Relaxed structures: MnCr2GeSe6

One point defect at a time was put into MnCr2GeSe6: Cr vacancy (site 1 of 2); Cr vacancy (site 2 of 2). The perfect cell has 30 atoms. Its lattice was held, and the atoms relaxed.

A neutral Cr vacancy (site 1 of 2) in MnCr2GeSe6 (R3), 30-atom cell, spin-polarized, relaxed in r2SCAN:
29
Lattice="-6.475 0 0 -3.2375 5.6075 0 0 0 -17.3316" pbc="T T T"
Se -5.457 1.956 -16.157
Se -8.528 3.748 -16.157
Se -5.44 5.512 -16.157
Cr -3.237 1.869 -14.95
Ge -6.475 3.738 -14.369
Se -4.28 0.207 -13.224
Se -1.276 1.798 -13.224
Se -4.156 3.603 -13.224
Cr 0 0 -11.962
Mn -3.237 1.869 -11.53
Se -5.497 1.746 -10.318
Se -8.69 3.888 -10.318
Se -5.238 5.581 -10.318
Cr -6.475 3.738 -9.095
Ge 0 0 -8.549
Se -7.491 2.067 -7.415
Se -4.519 3.694 -7.415
Se -7.415 5.454 -7.415
Cr -3.237 1.869 -6.123
Mn -6.475 3.738 -5.709
Se -2.289 0.141 -4.599
Se -5.208 1.912 -4.599
Se -2.215 3.554 -4.599
Ge -3.237 1.869 -2.662
Se -7.33 1.81 -1.719
Se -4.377 3.962 -1.719
Se -7.717 5.443 -1.719
Cr -6.475 3.738 -0.367
Mn 0 0 -0.158

A neutral Cr vacancy (site 1 of 2) in MnCr2GeSe6 (R3), 30-atom cell, spin-polarized, relaxed in PBEsol:
29
Lattice="-6.3802 0 0 -3.1901 5.5254 0 0 0 -16.9383" pbc="T T T"
Se -5.347 1.9 -15.791
Se -8.442 3.681 -15.791
Se -5.352 5.47 -15.791
Cr -3.19 1.842 -14.587
Ge -6.38 3.684 -14.061
Se -4.246 0.258 -12.893
Se -1.29 1.719 -12.893
Se -4.034 3.549 -12.893
Cr 0 0 -11.676
Mn -3.19 1.842 -11.303
Se -5.372 1.748 -10.13
Se -8.56 3.778 -10.13
Se -5.208 5.524 -10.13
Cr -6.38 3.684 -8.911
Ge 0 0 -8.294
Se -7.411 2.092 -7.245
Se -4.486 3.587 -7.245
Se -7.243 5.372 -7.245
Cr -3.19 1.842 -5.982
Mn -6.38 3.684 -5.59
Se -2.252 0.09 -4.508
Se -5.176 1.905 -4.508
Se -2.143 3.53 -4.508
Ge -3.19 1.842 -2.622
Se -7.116 1.78 -1.659
Se -4.364 3.998 -1.659
Se -7.661 5.273 -1.659
Cr -6.38 3.684 -0.331
Mn 0 0 -0.163

A neutral Cr vacancy (site 2 of 2) in MnCr2GeSe6 (R3), 30-atom cell, spin-polarized, relaxed in r2SCAN:
29
Lattice="-6.475 0 0 -3.2375 5.6075 0 0 0 -17.3316" pbc="T T T"
Mn 0 0 -17.313
Se -5.496 2.009 -16.108
Se -8.462 3.755 -16.108
Se -5.467 5.451 -16.108
Cr -3.237 1.869 -14.899
Ge -6.475 3.738 -14.137
Se -4.259 0.22 -13.268
Se -1.298 1.81 -13.268
Se -4.155 3.578 -13.268
Mn -3.237 1.869 -11.507
Se -5.547 1.901 -10.35
Se -8.53 3.853 -10.35
Se -5.348 5.461 -10.35
Ge 0 0 -9.093
Cr -6.475 3.738 -8.945
Se -7.476 1.978 -7.395
Se -4.45 3.752 -7.395
Se -7.499 5.486 -7.395
Cr -3.237 1.869 -6.219
Mn -6.475 3.738 -5.8
Se -2.22 0.132 -4.574
Se -5.251 1.857 -4.574
Se -2.241 3.619 -4.574
Cr 0 0 -3.363
Ge -3.237 1.869 -2.808
Se -7.39 1.734 -1.656
Se -4.282 3.948 -1.656
Se -7.754 5.533 -1.656
Cr -6.475 3.738 -0.38

A neutral Cr vacancy (site 2 of 2) in MnCr2GeSe6 (R3), 30-atom cell, spin-polarized, relaxed in PBEsol:
29
Lattice="-6.3802 0 0 -3.1901 5.5254 0 0 0 -16.9383" pbc="T T T"
Mn 0 0 -16.906
Se -5.412 1.93 -15.735
Se -8.383 3.722 -15.735
Se -5.345 5.399 -15.735
Cr -3.19 1.842 -14.52
Ge -6.38 3.684 -13.757
Se -4.267 0.289 -12.91
Se -1.307 1.686 -12.91
Se -3.996 3.55 -12.91
Mn -3.19 1.842 -11.273
Se -5.399 1.914 -10.199
Se -8.403 3.719 -10.199
Se -5.338 5.418 -10.199
Ge 0 0 -8.865
Cr -6.38 3.684 -8.82
Se -7.389 2.009 -7.234
Se -4.426 3.648 -7.234
Se -7.326 5.394 -7.234
Cr -3.19 1.842 -6.077
Mn -6.38 3.684 -5.712
Se -2.176 0.096 -4.501
Se -5.209 1.837 -4.501
Se -2.185 3.592 -4.501
Cr 0 0 -3.289
Ge -3.19 1.842 -2.701
Se -7.223 1.701 -1.581
Se -4.241 3.945 -1.581
Se -7.676 5.405 -1.581
Cr -6.38 3.684 -0.341
